Computed properties of PtAl7 (P-1)

PtAl7 was built from AgAl7 (P-1) by replacing Ag by Pt.

Method
Structure relaxed by r2SCAN in our DFT code. Relaxed separately: PBEsol (our DFT code).

Computing times, on virtual CPUs of a shared AMD EPYC server
Method | k-points | One run
r2SCAN (our DFT code) | 8×7×7 | 86 s on 1 CPU
PBEsol (our DFT code) | 8×7×7 | 55 s on 1 CPU
SCAN (VASP) | 8×7×7 | not given
TM (VASP) | 8×7×7 | not given
HSE06 (our DFT code) | 7×6×6 | 97 s on 2 CPUs
HISS (our DFT code) | 7×6×6 | 95 s on 2 CPUs
One run is the wall time to compute the 8-atom cell from scratch, at fixed geometry with those k-points, plus any analysis of its bands, orbitals and charges, which differs between methods.

The resistivity is only the part that phonons cause in a perfect, ordered crystal, by the Boltzmann equation with harmonic phonons and no thermal expansion. In tests, half of 74 compounds measured 1.1 to 2 times r2SCAN's value, or 1.2 to 2.1 times PBEsol's, in part from their defects. A quarter measured more, carbides often several times as much, and a few about a third less than was computed. Spin-orbit coupling is left out, and can matter with Pt: in tests with Ta, W, Re, Ir and Pt, leaving it out put the resistivity 4 to 36% low. The mean over directions is the inverse of the mean conductivity, and is near a polycrystal's value.

Properties
Formation energy (eV/atom): r2SCAN gives −0.267, PBEsol gives −0.256
Volume per atom (Å³): r2SCAN gives 15.37, PBEsol gives 15.44
Resistivity from phonons at 300 K (mean over directions), in μΩ cm: r2SCAN gives 11.02, PBEsol gives 12.40
Bulk modulus (GPa): PBEsol gives 110

It has no band gap in r2SCAN, and the states at the Fermi level are mainly Al p and Al s. It has none in HSE06 or HISS either.

Stability
At 0 K, r2SCAN finds no imaginary vibration in a supercell of 96 atoms.

Structure
The crystal is triclinic (P-1). Its primitive cell in fractional coordinates:
a, b, c = 4.795, 4.836, 5.617 Å; α, β, γ = 89.48°, 106.79°, 99.39°
Al 0 0 0.5
Al 0.007 0.4988 0.7513
Al 0.993 0.5012 0.2487
Al 0.5002 0.7558 0.1261
Al 0.4998 0.2442 0.8739
Al 0.4863 0.2548 0.3701
Al 0.5137 0.7452 0.6299
Pt 0 0 0